Relaxed structures: ZnAl2O4

In ZnAl2O4, every Al atom was replaced by Ga or In. Each began in the structure of ZnAl2O4, and the atoms and the lattice relaxed within its symmetry.

ZnAl2O4 (Cmcm), relaxed in HSE06:
{"group": "Cmcm", "cell": {"a": 2.778, "b": 9.181, "c": 9.469}, "sites": [["Al", "8f", 0, 0.134, 0.5724], ["O", "4b", 0, 0.5, 0], ["O", "4c", 0, 0.0491, 0.75], ["O", "8f", 0, 0.2323, 0.1082], ["Zn", "4c", 0, 0.3885, 0.75]]}

ZnAl2O4 (Cmcm), relaxed in r2SCAN+D3(BJ)-ATM:
{"group": "Cmcm", "cell": {"a": 2.773, "b": 9.167, "c": 9.455}, "sites": [["Al", "8f", 0, 0.1337, 0.5726], ["O", "4b", 0, 0.5, 0], ["O", "4c", 0, 0.0486, 0.75], ["O", "8f", 0, 0.2322, 0.1084], ["Zn", "4c", 0, 0.3877, 0.75]]}

ZnAl2O4 (Cmcm), relaxed in HISS:
{"group": "Cmcm", "cell": {"a": 2.764, "b": 9.139, "c": 9.428}, "sites": [["Al", "8f", 0, 0.1339, 0.5725], ["O", "4b", 0, 0.5, 0], ["O", "4c", 0, 0.0487, 0.75], ["O", "8f", 0, 0.2324, 0.1083], ["Zn", "4c", 0, 0.3882, 0.75]]}

ZnGa2O4 (Cmcm), unstable to distortion according to a learned potential, relaxed in HSE06:
{"group": "Cmcm", "cell": {"a": 2.876, "b": 9.521, "c": 9.682}, "sites": [["Ga", "8f", 0, 0.1338, 0.5734], ["O", "4b", 0, 0.5, 0], ["O", "4c", 0, 0.0409, 0.75], ["O", "8f", 0, 0.2291, 0.1115], ["Zn", "4c", 0, 0.39, 0.75]]}

ZnGa2O4 (Cmcm), unstable to distortion according to a learned potential, relaxed in r2SCAN:
{"group": "Cmcm", "cell": {"a": 2.875, "b": 9.518, "c": 9.677}, "sites": [["Ga", "8f", 0, 0.1336, 0.5735], ["O", "4b", 0, 0.5, 0], ["O", "4c", 0, 0.0404, 0.75], ["O", "8f", 0, 0.2288, 0.1119], ["Zn", "4c", 0, 0.3893, 0.75]]}

ZnGa2O4 (Cmcm), unstable to distortion according to a learned potential, relaxed in r2SCAN+D3(BJ)-ATM:
{"group": "Cmcm", "cell": {"a": 2.869, "b": 9.5, "c": 9.655}, "sites": [["Ga", "8f", 0, 0.1335, 0.5735], ["O", "4b", 0, 0.5, 0], ["O", "4c", 0, 0.0404, 0.75], ["O", "8f", 0, 0.2286, 0.112], ["Zn", "4c", 0, 0.389, 0.75]]}

ZnGa2O4 (Cmcm), unstable to distortion according to a learned potential, relaxed in HISS:
{"group": "Cmcm", "cell": {"a": 2.856, "b": 9.46, "c": 9.63}, "sites": [["Ga", "8f", 0, 0.1335, 0.5736], ["O", "4b", 0, 0.5, 0], ["O", "4c", 0, 0.0409, 0.75], ["O", "8f", 0, 0.2294, 0.1114], ["Zn", "4c", 0, 0.3895, 0.75]]}

ZnIn2O4 (Cmcm), unstable to distortion according to a learned potential, relaxed in HSE06:
{"group": "Cmcm", "cell": {"a": 3.077, "b": 10.266, "c": 10.353}, "sites": [["In", "8f", 0, 0.1321, 0.5756], ["O", "4b", 0, 0.5, 0], ["O", "4c", 0, 0.0214, 0.75], ["O", "8f", 0, 0.2261, 0.117], ["Zn", "4c", 0, 0.3905, 0.75]]}

ZnIn2O4 (Cmcm), unstable to distortion according to a learned potential, relaxed in r2SCAN+D3(BJ)-ATM:
{"group": "Cmcm", "cell": {"a": 3.071, "b": 10.256, "c": 10.317}, "sites": [["In", "8f", 0, 0.132, 0.576], ["O", "4b", 0, 0.5, 0], ["O", "4c", 0, 0.0203, 0.75], ["O", "8f", 0, 0.2248, 0.118], ["Zn", "4c", 0, 0.3888, 0.75]]}

ZnIn2O4 (Cmcm), unstable to distortion according to a learned potential, relaxed in HISS:
{"group": "Cmcm", "cell": {"a": 3.056, "b": 10.199, "c": 10.292}, "sites": [["In", "8f", 0, 0.1319, 0.5757], ["O", "4b", 0, 0.5, 0], ["O", "4c", 0, 0.0216, 0.75], ["O", "8f", 0, 0.2265, 0.1168], ["Zn", "4c", 0, 0.3902, 0.75]]}

ZnGa2O4 (Cmcm), held on the lattice of ZnAl2O4, relaxed in HSE06:
{"group": "Cmcm", "cell": {"a": 2.778, "b": 9.181, "c": 9.469}, "sites": [["Ga", "8f", 0, 0.1328, 0.574], ["O", "4b", 0, 0.5, 0], ["O", "4c", 0, 0.0414, 0.75], ["O", "8f", 0, 0.2263, 0.1133], ["Zn", "4c", 0, 0.3857, 0.75]]}

ZnGa2O4 (Cmcm), held on the lattice of ZnAl2O4, relaxed in PBEsol:
{"group": "Cmcm", "cell": {"a": 2.783, "b": 9.199, "c": 9.488}, "sites": [["Ga", "8f", 0, 0.1328, 0.5743], ["O", "4b", 0, 0.5, 0], ["O", "4c", 0, 0.0404, 0.75], ["O", "8f", 0, 0.2254, 0.1138], ["Zn", "4c", 0, 0.3854, 0.75]]}

ZnGa2O4 (Cmcm), held on the lattice of ZnAl2O4, relaxed in r2SCAN:
{"group": "Cmcm", "cell": {"a": 2.778, "b": 9.186, "c": 9.478}, "sites": [["Ga", "8f", 0, 0.1327, 0.5741], ["O", "4b", 0, 0.5, 0], ["O", "4c", 0, 0.041, 0.75], ["O", "8f", 0, 0.2261, 0.1135], ["Zn", "4c", 0, 0.3853, 0.75]]}

ZnGa2O4 (Cmcm), held on the lattice of ZnAl2O4, relaxed in r2SCAN+D3(BJ)-ATM:
{"group": "Cmcm", "cell": {"a": 2.773, "b": 9.167, "c": 9.455}, "sites": [["Ga", "8f", 0, 0.1327, 0.5741], ["O", "4b", 0, 0.5, 0], ["O", "4c", 0, 0.041, 0.75], ["O", "8f", 0, 0.226, 0.1136], ["Zn", "4c", 0, 0.3852, 0.75]]}

ZnGa2O4 (Cmcm), held on the lattice of ZnAl2O4, relaxed in HISS:
{"group": "Cmcm", "cell": {"a": 2.764, "b": 9.139, "c": 9.428}, "sites": [["Ga", "8f", 0, 0.1327, 0.5741], ["O", "4b", 0, 0.5, 0], ["O", "4c", 0, 0.0414, 0.75], ["O", "8f", 0, 0.2267, 0.1131], ["Zn", "4c", 0, 0.3854, 0.75]]}
